Crystal record: ScAg2Zn (P4mm)

The starting structure is a calculated one from the Alexandria database (agm003168110).

r2SCAN: meta-GGA DFT (our DFT code), gave the structure
HSE06: hybrid DFT (our DFT code), at the r2SCAN geometry
PBEsol: plane-wave DFT (our DFT code), relaxed for itself
PET-OMAD-S: machine-learned potential, relaxed for itself

Computing times, on virtual CPUs of a shared AMD EPYC server
Method | k-points | One run
r2SCAN (our DFT code) | 11×11×6 | 38 s on 1 CPU
r2SCAN (VASP) | 11×11×6 | not given
PBEsol (our DFT code) | 11×11×6 | 26 s on 1 CPU
r2SCAN+D3(BJ) (our DFT code) | 11×11×6 | 26 s on 1 CPU
HSE06 (our DFT code) | 10×10×6 | 48 s on 4 CPUs
PET-OMAD-S | n/a | under 1 s on 1 CPU
One run is the wall time to compute the 4-atom cell from scratch, at fixed geometry with those k-points, plus any analysis of its bands, orbitals and charges, which differs between methods.

The Fermi velocity is from interpolated bands, which at times puts it 10 to 20% too low. HSE06 tends to make a metal's bands too wide and its moments too large, so a GGA is often nearer to measurement. The density of states is a broadened average over interpolated bands, and can be 20% or more from the value at the Fermi level itself.

The crystal is tetragonal (P4mm). Its primitive cell in extended XYZ format, in Å:
4
Lattice="3.3233 0 0 0 3.3233 0 0 0 6.4265" pbc="T T T"
Sc 0 0 0.004
Zn 1.662 1.662 1.712
Ag 0 0 3.072
Ag 1.662 1.662 4.715

Property | r2SCAN | HSE06 | PBEsol | PET-OMAD-S
Formation energy (eV/atom) | −0.183 | n/a | −0.201 | −0.212
Volume per atom (Å³) | 17.74 | n/a | 17.24 | 17.17
Bulk modulus (GPa) | n/a | n/a | 99 | 93
Density of states at E_F (states/eV per atom) | 0.58 | 0.47 | 0.67 | n/a
Shear modulus (GPa) | n/a | n/a | 31 | 31
Highest phonon at Γ (cm⁻¹) | n/a | n/a | 201 | 205
Mean Fermi velocity (10⁵ m/s) | 4.4 | 5.2 | 3.8 | n/a

It has no band gap in r2SCAN. It has none in HSE06 either.

At 0 K, PBEsol finds no imaginary vibration at the zone centre, though PET-OMAD-S finds a vibration that is very soft or unstable.